Relaxed structures: Zr3IrNi2Zn3

Films of Zr3IrNi2Zn3 with (10-10) faces were cut to different thicknesses. Each has the bulk's composition, and bare surfaces. Indices refer to the conventional cell of the ordered crystal (P-62m). The in-plane lattice was held at the bulk's, and all atoms relaxed.

Zr3IrNi2Zn3 (P-62m), relaxed in r2SCAN:
{"group": "P-62m", "cell": {"a": 7.07, "c": 3.302}, "sites": [["Ir", "1a", 0, 0, 0], ["Ni", "2d", "1/3", "2/3", 0.5], ["Zn", "3g", 0, 0.7177, 0.5], ["Zr", "3f", 0, 0.3941, 0]]}

Zr3IrNi2Zn3 (P-62m), relaxed in PBEsol:
{"group": "P-62m", "cell": {"a": 7.049, "c": 3.251}, "sites": [["Ir", "1a", 0, 0, 0], ["Ni", "2d", "1/3", "2/3", 0.5], ["Zn", "3g", 0, 0.7159, 0.5], ["Zr", "3f", 0, 0.3924, 0]]}

The (10-10) surface of Zr3IrNi2Zn3 (P-62m), 6.1 Å film, relaxed in r2SCAN:
9
Lattice="7.0711 0 0 0 3.3016 0 0 0 17.7906" pbc="T T F"
Zr 5.021 0 6.652
Ni 7.029 1.651 6.966
Zn 2.467 1.651 7.076
Zr 0.758 0 8.895
Ir 3.575 0 8.895
Zn 5.524 1.651 8.895
Zn 2.467 1.651 10.715
Ni 7.029 1.651 10.824
Zr 5.021 0 11.139

The (10-10) surface of Zr3IrNi2Zn3 (P-62m), 6.1 Å film, relaxed in PBEsol:
9
Lattice="7.0486 0 0 0 3.2509 0 0 0 17.7906" pbc="T T F"
Zr 5.002 0 6.662
Ni 7.011 1.625 6.968
Zn 2.455 1.625 7.057
Zr 0.761 0 8.895
Ir 3.553 0 8.895
Zn 5.517 1.625 8.895
Zn 2.455 1.625 10.734
Ni 7.011 1.625 10.823
Zr 5.002 0 11.128

The (10-10) surface of Zr3IrNi2Zn3 (P-62m), 12.2 Å film, relaxed in r2SCAN:
18
Lattice="7.0711 0 0 0 3.3016 0 0 0 23.8934" pbc="T T F"
Zr 5.034 0 6.682
Ni 7.003 1.651 6.98
Zn 2.408 1.651 7.069
Ir 3.556 0 8.807
Zr 0.726 0 8.9
Zn 5.513 1.651 9.013
Zn 2.58 1.651 10.568
Ni 0.034 1.651 10.95
Zr 4.967 0 11.336
Zr 1.431 0 12.557
Ni 3.569 1.651 12.943
Zn 6.115 1.651 13.325
Zn 1.978 1.651 14.88
Zr 4.261 0 14.994
Ir 0.021 0 15.086
Zn 5.944 1.651 16.824
Ni 3.467 1.651 16.913
Zr 1.498 0 17.211

The (10-10) surface of Zr3IrNi2Zn3 (P-62m), 12.2 Å film, relaxed in PBEsol:
18
Lattice="7.0486 0 0 0 3.2509 0 0 0 23.8934" pbc="T T F"
Zr 5.023 0 6.7
Ni 6.993 1.625 6.988
Zn 2.408 1.625 7.06
Ir 3.54 0 8.818
Zr 0.734 0 8.905
Zn 5.51 1.625 9.012
Zn 2.553 1.625 10.588
Ni 0.024 1.625 10.953
Zr 4.934 0 11.319
Zr 1.409 0 12.575
Ni 3.549 1.625 12.94
Zn 6.078 1.625 13.306
Zn 1.985 1.625 14.881
Zr 4.258 0 14.988
Ir 0.016 0 15.075
Zn 5.932 1.625 16.834
Ni 3.469 1.625 16.905
Zr 1.499 0 17.194

The (10-10) surface of Zr3IrNi2Zn3 (P-62m), 18.3 Å film, relaxed in r2SCAN:
27
Lattice="7.0711 0 0 0 3.3016 0 0 0 29.9963" pbc="T T F"
Zr 5.022 0 6.672
Ni 6.993 1.651 6.971
Zn 2.398 1.651 7.054
Ir 3.537 0 8.799
Zr 0.717 0 8.893
Zn 5.499 1.651 9.001
Zn 2.558 1.651 10.572
Ni 0.018 1.651 10.935
Zr 4.94 0 11.318
Zr 1.428 0 12.583
Ni 3.561 1.651 12.958
Zn 6.107 1.651 13.278
Ir 0.035 0 14.998
Zr 4.311 0 14.998
Zn 2.024 1.651 14.998
Zn 6.107 1.651 16.718
Ni 3.561 1.651 17.038
Zr 1.428 0 17.414
Zr 4.94 0 18.679
Ni 0.018 1.651 19.061
Zn 2.558 1.651 19.424
Zn 5.499 1.651 20.996
Zr 0.717 0 21.104
Ir 3.537 0 21.198
Zn 2.398 1.651 22.942
Ni 6.993 1.651 23.025
Zr 5.022 0 23.324

The (10-10) surface of Zr3IrNi2Zn3 (P-62m), 18.3 Å film, relaxed in PBEsol:
27
Lattice="7.0486 0 0 0 3.2509 0 0 0 29.9963" pbc="T T F"
Zr 5.012 0 6.698
Ni 6.982 1.625 6.989
Zn 2.397 1.625 7.052
Ir 3.523 0 8.815
Zr 0.725 0 8.906
Zn 5.496 1.625 9.011
Zn 2.538 1.625 10.596
Ni 0.015 1.625 10.946
Zr 4.909 0 11.312
Zr 1.415 0 12.6
Ni 3.545 1.625 12.96
Zn 6.075 1.625 13.269
Ir 0.03 0 14.998
Zr 4.307 0 14.998
Zn 2.029 1.625 14.998
Zn 6.075 1.625 16.727
Ni 3.545 1.625 17.036
Zr 1.415 0 17.396
Zr 4.909 0 18.684
Ni 0.015 1.625 19.051
Zn 2.538 1.625 19.4
Zn 5.496 1.625 20.985
Zr 0.725 0 21.09
Ir 3.523 0 21.181
Zn 2.397 1.625 22.944
Ni 6.982 1.625 23.007
Zr 5.012 0 23.298
